Relaxed structures: AgCuAl6

In AgCuAl6, every Ag atom was replaced by Ru or Rh. Each began in the structure of AgCuAl6, and the atoms and the lattice relaxed within its symmetry.

AgCuAl6 (Fm-3m), relaxed in LDA (Quantum ESPRESSO):
{"group": "Fm-3m", "cell": {"a": 7.857}, "sites": [["Ag", "4b", 0, 0, 0.5], ["Al", "24d", 0, 0.25, 0.25], ["Cu", "4a", 0, 0, 0]]}

AgCuAl6 (Fm-3m), relaxed in r2SCAN-L (VASP):
{"group": "Fm-3m", "cell": {"a": 7.931}, "sites": [["Ag", "4b", 0, 0, 0.5], ["Al", "24d", 0, 0.25, 0.25], ["Cu", "4a", 0, 0, 0]]}

AgCuAl6 (Fm-3m), relaxed in SCAN (VASP):
{"group": "Fm-3m", "cell": {"a": 7.91}, "sites": [["Ag", "4b", 0, 0, 0.5], ["Al", "24d", 0, 0.25, 0.25], ["Cu", "4a", 0, 0, 0]]}

RuCuAl6 (Fm-3m), relaxed in PBEsol (VASP):
{"group": "Fm-3m", "cell": {"a": 7.704}, "sites": [["Al", "24d", 0, 0.25, 0.25], ["Cu", "4a", 0, 0, 0], ["Ru", "4b", 0, 0, 0.5]]}

RuCuAl6 (Fm-3m), relaxed in LDA (Quantum ESPRESSO):
{"group": "Fm-3m", "cell": {"a": 7.63}, "sites": [["Al", "24d", 0, 0.25, 0.25], ["Cu", "4a", 0, 0, 0], ["Ru", "4b", 0, 0, 0.5]]}

RuCuAl6 (Fm-3m), relaxed in r2SCAN-L (VASP):
{"group": "Fm-3m", "cell": {"a": 7.694}, "sites": [["Al", "24d", 0, 0.25, 0.25], ["Cu", "4a", 0, 0, 0], ["Ru", "4b", 0, 0, 0.5]]}

RuCuAl6 (Fm-3m), relaxed in SCAN (VASP):
{"group": "Fm-3m", "cell": {"a": 7.677}, "sites": [["Al", "24d", 0, 0.25, 0.25], ["Cu", "4a", 0, 0, 0], ["Ru", "4b", 0, 0, 0.5]]}

RuCuAl6 (Fm-3m), relaxed in HSE06 (VASP):
{"group": "Fm-3m", "cell": {"a": 7.722}, "sites": [["Al", "24d", 0, 0.25, 0.25], ["Cu", "4a", 0, 0, 0], ["Ru", "4b", 0, 0, 0.5]]}

RhCuAl6 (Fm-3m), relaxed in PBEsol (VASP):
{"group": "Fm-3m", "cell": {"a": 7.743}, "sites": [["Al", "24d", 0, 0.25, 0.25], ["Cu", "4a", 0, 0, 0], ["Rh", "4b", 0, 0, 0.5]]}

RhCuAl6 (Fm-3m), relaxed in LDA (Quantum ESPRESSO):
{"group": "Fm-3m", "cell": {"a": 7.668}, "sites": [["Al", "24d", 0, 0.25, 0.25], ["Cu", "4a", 0, 0, 0], ["Rh", "4b", 0, 0, 0.5]]}

RhCuAl6 (Fm-3m), relaxed in SCAN (VASP):
{"group": "Fm-3m", "cell": {"a": 7.713}, "sites": [["Al", "24d", 0, 0.25, 0.25], ["Cu", "4a", 0, 0, 0], ["Rh", "4b", 0, 0, 0.5]]}

RhCuAl6 (Fm-3m), relaxed in HSE06 (VASP):
{"group": "Fm-3m", "cell": {"a": 7.778}, "sites": [["Al", "24d", 0, 0.25, 0.25], ["Cu", "4a", 0, 0, 0], ["Rh", "4b", 0, 0, 0.5]]}
